Relaxed structures: TaSe2

In TaSe2 at 6 GPa, every Se atom was replaced by S or Te. Each began in the structure of TaSe2, and the atoms and the lattice relaxed at 6 GPa within its symmetry.

TaSe2 (R3m), at 6 GPa, relaxed in LDA (GPAW):
{"group": "R3m", "cell": {"a": 3.324, "c": 17.74}, "sites": [["Se", "3a", 0, 0, 0.2395], ["Se", "3a", 0, 0, 0.4275], ["Ta", "3a", 0, 0, 0.9998]]}

TaSe2 (R3m), at 6 GPa, relaxed in vdW-DF3-opt2 (Quantum ESPRESSO):
{"group": "R3m", "cell": {"a": 3.373, "c": 18.1}, "sites": [["Se", "3a", 0, 0, 0.2405], ["Se", "3a", 0, 0, 0.4265], ["Ta", "3a", 0, 0, 0.9999]]}

TaSe2 (R3m), at 6 GPa, relaxed in r2SCAN+rVV10 (VASP):
{"group": "R3m", "cell": {"a": 3.391, "c": 18.21}, "sites": [["Se", "3a", 0, 0, 0.242], ["Se", "3a", 0, 0, 0.4249], ["Ta", "3a", 0, 0, 0.9999]]}

TaSe2 (R3m), at 6 GPa, relaxed in optB88-vdW (SIESTA):
{"group": "R3m", "cell": {"a": 3.421, "c": 18.346}, "sites": [["Se", "3a", 0, 0, 0.5743], ["Se", "3a", 0, 0, 0.7588], ["Ta", "3a", 0, 0, 0.0001]]}

TaS2 (R3m), at 6 GPa, relaxed in r2SCAN+D3(BJ) (our DFT code):
{"group": "R3m", "cell": {"a": 3.266, "c": 17.204}, "sites": [["S", "3a", 0, 0, 0.2432], ["S", "3a", 0, 0, 0.4238], ["Ta", "3a", 0, 0, 0.9999]]}

TaS2 (R3m), at 6 GPa, relaxed in rVV10 (our DFT code):
{"group": "R3m", "cell": {"a": 3.304, "c": 17.342}, "sites": [["S", "3a", 0, 0, 0.2425], ["S", "3a", 0, 0, 0.4244], ["Ta", "3a", 0, 0, 0.9999]]}

TaS2 (R3m), at 6 GPa, relaxed in LDA (GPAW):
{"group": "R3m", "cell": {"a": 3.217, "c": 16.731}, "sites": [["S", "3a", 0, 0, 0.5735], ["S", "3a", 0, 0, 0.7595], ["Ta", "3a", 0, 0, 0.0002]]}

TaS2 (R3m), at 6 GPa, relaxed in vdW-DF3-opt2 (Quantum ESPRESSO):
{"group": "R3m", "cell": {"a": 3.259, "c": 17.09}, "sites": [["S", "3a", 0, 0, 0.2416], ["S", "3a", 0, 0, 0.4254], ["Ta", "3a", 0, 0, 0.9998]]}

TaS2 (R3m), at 6 GPa, relaxed in r2SCAN+rVV10 (VASP):
{"group": "R3m", "cell": {"a": 3.274, "c": 17.26}, "sites": [["S", "3a", 0, 0, 0.2433], ["S", "3a", 0, 0, 0.4236], ["Ta", "3a", 0, 0, 0.9999]]}

TaS2 (R3m), at 6 GPa, relaxed in HSE06+D3(BJ) (our DFT code):
{"group": "R3m", "cell": {"a": 3.225, "c": 16.78}, "sites": [["S", "3a", 0, 0, 0.2408], ["S", "3a", 0, 0, 0.4262], ["Ta", "3a", 0, 0, 0.9998]]}

TaS2 (R3m), at 6 GPa, relaxed in optB88-vdW (SIESTA):
{"group": "R3m", "cell": {"a": 3.289, "c": 17.263}, "sites": [["S", "3a", 0, 0, 0.2423], ["S", "3a", 0, 0, 0.4246], ["Ta", "3a", 0, 0, 0.9999]]}

TaTe2 (R3m), at 6 GPa, relaxed in r2SCAN+D3(BJ) (our DFT code):
{"group": "R3m", "cell": {"a": 3.584, "c": 19.564}, "sites": [["Ta", "3a", 0, 0, 0.9999], ["Te", "3a", 0, 0, 0.2407], ["Te", "3a", 0, 0, 0.4262]]}

TaTe2 (R3m), at 6 GPa, relaxed in rVV10 (our DFT code):
{"group": "R3m", "cell": {"a": 3.629, "c": 19.867}, "sites": [["Ta", "3a", 0, 0, 0.0001], ["Te", "3a", 0, 0, 0.5735], ["Te", "3a", 0, 0, 0.7596]]}

TaTe2 (R3m), at 6 GPa, relaxed in LDA (GPAW):
{"group": "R3m", "cell": {"a": 3.507, "c": 19.195}, "sites": [["Ta", "3a", 0, 0, 0.9999], ["Te", "3a", 0, 0, 0.2386], ["Te", "3a", 0, 0, 0.4283]]}

TaTe2 (R3m), at 6 GPa, relaxed in vdW-DF3-opt2 (Quantum ESPRESSO):
{"group": "R3m", "cell": {"a": 3.582, "c": 19.55}, "sites": [["Ta", "3a", 0, 0, 0.9999], ["Te", "3a", 0, 0, 0.2394], ["Te", "3a", 0, 0, 0.4275]]}

TaTe2 (R3m), at 6 GPa, relaxed in r2SCAN+rVV10 (VASP):
{"group": "R3m", "cell": {"a": 3.596, "c": 19.636}, "sites": [["Ta", "3a", 0, 0, 0.0001], ["Te", "3a", 0, 0, 0.5739], ["Te", "3a", 0, 0, 0.7591]]}

TaTe2 (R3m), at 6 GPa, relaxed in HSE06+D3(BJ) (our DFT code):
{"group": "R3m", "cell": {"a": 3.506, "c": 19.063}, "sites": [["Ta", "3a", 0, 0, 0.0001], ["Te", "3a", 0, 0, 0.571], ["Te", "3a", 0, 0, 0.7621]]}

TaTe2 (R3m), at 6 GPa, relaxed in optB88-vdW (SIESTA):
{"group": "R3m", "cell": {"a": 3.634, "c": 19.852}, "sites": [["Ta", "3a", 0, 0, 0.9999], ["Te", "3a", 0, 0, 0.2406], ["Te", "3a", 0, 0, 0.4263]]}
